Relaxed structures: NiCoO2

In NiCoO2, every O atom was replaced by S or Se. Each began in the structure of NiCoO2, and the atoms and the lattice relaxed within its symmetry.

NiCoO2 (R-3m), relaxed in MS-PBEl (VASP):
{"group": "R-3m", "cell": {"a": 2.806, "c": 16.928}, "sites": [["Co", "3a", 0, 0, 0], ["Ni", "3b", 0, 0, 0.5], ["O", "6c", 0, 0, 0.3917]]}

NiCoO2 (R-3m), relaxed in LDA (CP2K):
{"group": "R-3m", "cell": {"a": 2.744, "c": 16.571}, "sites": [["Co", "3a", 0, 0, 0], ["Ni", "3b", 0, 0, 0.5], ["O", "6c", 0, 0, 0.3925]]}

NiCoS2 (R-3m), spin-polarized, unstable to distortion according to a learned potential, relaxed in PBEsol (our DFT code):
{"group": "R-3m", "cell": {"a": 3.201, "c": 19.784}, "sites": [["Co", "3a", 0, 0, 0], ["Ni", "3b", 0, 0, 0.5], ["S", "6c", 0, 0, 0.3942]]}

NiCoS2 (R-3m), spin-polarized, unstable to distortion according to a learned potential, relaxed in AM05 (VASP):
{"group": "R-3m", "cell": {"a": 3.2, "c": 19.764}, "sites": [["Co", "3a", 0, 0, 0], ["Ni", "3b", 0, 0, 0.5], ["S", "6c", 0, 0, 0.394]]}

NiCoS2 (R-3m), spin-polarized, unstable to distortion according to a learned potential, relaxed in HSE06 (our DFT code):
{"group": "R-3m", "cell": {"a": 3.353, "c": 20.042}, "sites": [["Co", "3a", 0, 0, 0], ["Ni", "3b", 0, 0, 0.5], ["S", "6c", 0, 0, 0.3909]]}

NiCoSe2 (R-3m), spin-polarized, unstable to distortion according to a learned potential, relaxed in PBEsol (our DFT code):
{"group": "R-3m", "cell": {"a": 3.342, "c": 21.117}, "sites": [["Co", "3a", 0, 0, 0], ["Ni", "3b", 0, 0, 0.5], ["Se", "6c", 0, 0, 0.3949]]}

NiCoSe2 (R-3m), spin-polarized, unstable to distortion according to a learned potential, relaxed in AM05 (VASP):
{"group": "R-3m", "cell": {"a": 3.343, "c": 21.116}, "sites": [["Co", "3a", 0, 0, 0], ["Ni", "3b", 0, 0, 0.5], ["Se", "6c", 0, 0, 0.3948]]}

NiCoSe2 (R-3m), spin-polarized, unstable to distortion according to a learned potential, relaxed in MS-PBEl (VASP):
{"group": "R-3m", "cell": {"a": 3.449, "c": 21.213}, "sites": [["Co", "3a", 0, 0, 0], ["Ni", "3b", 0, 0, 0.5], ["Se", "6c", 0, 0, 0.3926]]}

NiCoSe2 (R-3m), spin-polarized, unstable to distortion according to a learned potential, relaxed in HSE06 (our DFT code):
{"group": "R-3m", "cell": {"a": 3.537, "c": 21.23}, "sites": [["Co", "3a", 0, 0, 0], ["Ni", "3b", 0, 0, 0.5], ["Se", "6c", 0, 0, 0.3908]]}
